Relaxed structures: TaCo2

In TaCo2, one Co atom in 16 was replaced by Cr or In. All runs used one cell of 24 atoms, in which the atoms and the lattice relaxed.

Cr substituting for Co in TaCo2 (Fd-3m), 1 in 16, spin-polarized, relaxed in PBEsol:
{"group": "R-3m", "cell": {"a": 9.437, "c": 11.465}, "sites": [["Co", "9e", 0, 0.5, 0], ["Co", "18g", 0, 0.2491, 0.5], ["Co", "18h", 0.0841, 0.1683, 0.1624], ["Cr", "3a", 0, 0, 0], ["Ta", "6c", 0, 0, 0.375], ["Ta", "18h", 0.0062, 0.5031, 0.3746]]}

Cr substituting for Co in TaCo2 (Fd-3m), 1 in 16, spin-polarized, relaxed in r2SCAN (doubtful):
{"group": "R-3m", "cell": {"a": 9.571, "c": 11.715}, "sites": [["Co", "9e", 0, 0.5, 0], ["Co", "18g", 0, 0.2504, 0.5], ["Co", "18h", 0.0841, 0.1681, 0.166], ["Cr", "3a", 0, 0, 0], ["Ta", "6c", 0, 0, 0.375], ["Ta", "18h", 0.0014, 0.5007, 0.3748]]}

Cr substituting for Co in TaCo2 (Fd-3m), 1 in 16, spin-polarized, relaxed in HSE06 (doubtful):
{"group": "R-3m", "cell": {"a": 9.812, "c": 11.701}, "sites": [["Co", "9e", 0, 0.5, 0], ["Co", "18g", 0, 0.2508, 0.5], ["Co", "18h", 0.0833, 0.1666, 0.1701], ["Cr", "3a", 0, 0, 0], ["Ta", "6c", 0, 0, 0.3794], ["Ta", "18h", 0.006, 0.503, 0.6229]]}

In substituting for Co in TaCo2 (Fd-3m), 1 in 16, spin-polarized, relaxed in PBEsol:
{"group": "R-3m", "cell": {"a": 9.51, "c": 11.609}, "sites": [["Co", "9e", 0, 0.5, 0], ["Co", "18g", 0, 0.2506, 0.5], ["Co", "18h", 0.0845, 0.169, 0.1757], ["In", "3a", 0, 0, 0], ["Ta", "6c", 0, 0, 0.3787], ["Ta", "18h", 0.0123, 0.5062, 0.3754]]}

In substituting for Co in TaCo2 (Fd-3m), 1 in 16, spin-polarized, relaxed in r2SCAN (doubtful):
{"group": "R-3m", "cell": {"a": 9.64, "c": 11.866}, "sites": [["Co", "9e", 0, 0.5, 0], ["Co", "18g", 0, 0.2499, 0.5], ["Co", "18h", 0.0855, 0.171, 0.1737], ["In", "3a", 0, 0, 0], ["Ta", "6c", 0, 0, 0.3802], ["Ta", "18h", 0.0101, 0.505, 0.3766]]}

In substituting for Co in TaCo2 (Fd-3m), 1 in 16, spin-polarized, relaxed in HSE06 (doubtful):
{"group": "R-3m", "cell": {"a": 9.903, "c": 11.905}, "sites": [["Co", "9e", 0, 0.5, 0], ["Co", "18g", 0, 0.2501, 0.5], ["Co", "18h", 0.0838, 0.1676, 0.1766], ["In", "3a", 0, 0, 0], ["Ta", "6c", 0, 0, 0.3806], ["Ta", "18h", 0.0044, 0.5022, 0.3785]]}
